Relaxed structures: Ba2NbTiO6

One point defect at a time was put into Ba2NbTiO6: O vacancy (next to 1 Nb and 1 Ti); O vacancy (next to 2 Nb); Ba vacancy. The perfect cell has 30 atoms. Its lattice was held, and the atoms relaxed.

A neutral O vacancy (next to 1 Nb and 1 Ti) in Ba2NbTiO6 (P4/mmm), 30-atom cell, relaxed in PBEsol (Quantum ESPRESSO):
{"group": "Cmm2", "cell": {"a": 5.705, "b": 17.115, "c": 8.056}, "sites": [["Ba", "2b", 0, 0.5, 0.2775], ["Ba", "2b", 0, 0.5, 0.7975], ["Ba", "4e", 0, 0.1681, 0.2756], ["Ba", "4e", 0, 0.1682, 0.7961], ["Nb", "2a", 0, 0, 0.5416], ["Nb", "4e", 0, 0.3334, 0.5353], ["O", "2a", 0, 0, 0.7878], ["O", "4c", 0.25, 0.25, 0.0341], ["O", "4c", 0.25, 0.25, 0.5384], ["O", "4e", 0, 0.3325, 0.2844], ["O", "4e", 0, 0.3354, 0.7879], ["O", "8f", 0.2468, 0.0822, 0.0396], ["O", "8f", 0.2482, 0.0826, 0.532], ["Ti", "2a", 0, 0, 0.0274], ["Ti", "4e", 0, 0.3332, 0.036]]}

A neutral O vacancy (next to 2 Nb) in Ba2NbTiO6 (P4/mmm), 30-atom cell, relaxed in PBEsol (Quantum ESPRESSO):
{"group": "P2/m", "cell": {"a": 5.705, "b": 8.056, "c": 9.02, "beta": 108.43}, "sites": [["Ba", "2l", 0.5, 0.2614, 0.5], ["Ba", "4o", 0.1655, 0.2612, 0.833], ["Nb", "1c", 0, 0, 0.5], ["Nb", "2m", 0.3317, 0, 0.1703], ["O", "1a", 0, 0, 0], ["O", "1b", 0, 0.5, 0], ["O", "1e", 0.5, 0.5, 0], ["O", "2k", 0, 0.2504, 0.5], ["O", "2m", 0.1739, 0, 0.3366], ["O", "2m", 0.3312, 0, 0.672], ["O", "2n", 0.1703, 0.5, 0.333], ["O", "2n", 0.3329, 0.5, 0.667], ["O", "4o", 0.337, 0.2483, 0.1636], ["Ti", "1f", 0, 0.5, 0.5], ["Ti", "2n", 0.3341, 0.5, 0.1662]]}

A neutral Ba vacancy in Ba2NbTiO6 (P4/mmm), 30-atom cell, relaxed in PBEsol (Quantum ESPRESSO):
29
Lattice="0 0 -5.7049 0 8.0559 0 8.5574 0 -2.8525" pbc="T T T"
O 7.202 0.303 -7.168
O 4.36 0.251 -7.124
O 7.127 4.307 -7.13
Ti 5.521 0.354 -5.704
O 5.76 2.304 -5.704
Nb 0.042 4.275 -5.704
Nb 5.66 4.307 -5.704
O 0.002 6.322 -5.704
O 5.719 6.307 -5.704
Ba 2.823 6.433 -5.704
Ba 8.517 6.394 -5.704
O 4.36 0.251 -4.283
O 4.299 4.348 -4.258
O 7.127 4.307 -4.277
O 1.401 4.36 -4.256
O 1.448 0.25 -4.225
O 7.202 0.303 -4.239
Ti 2.71 0.292 -2.851
Ti 8.487 0.304 -2.851
Ba 0.017 2.227 -2.851
Ba 5.64 2.225 -2.851
O 2.843 2.328 -2.851
O 8.524 2.323 -2.851
Nb 2.847 4.242 -2.851
O 2.864 6.335 -2.851
Ba 5.7 6.396 -2.851
O 1.448 0.25 -1.478
O 4.299 4.348 -1.444
O 1.401 4.36 -1.447
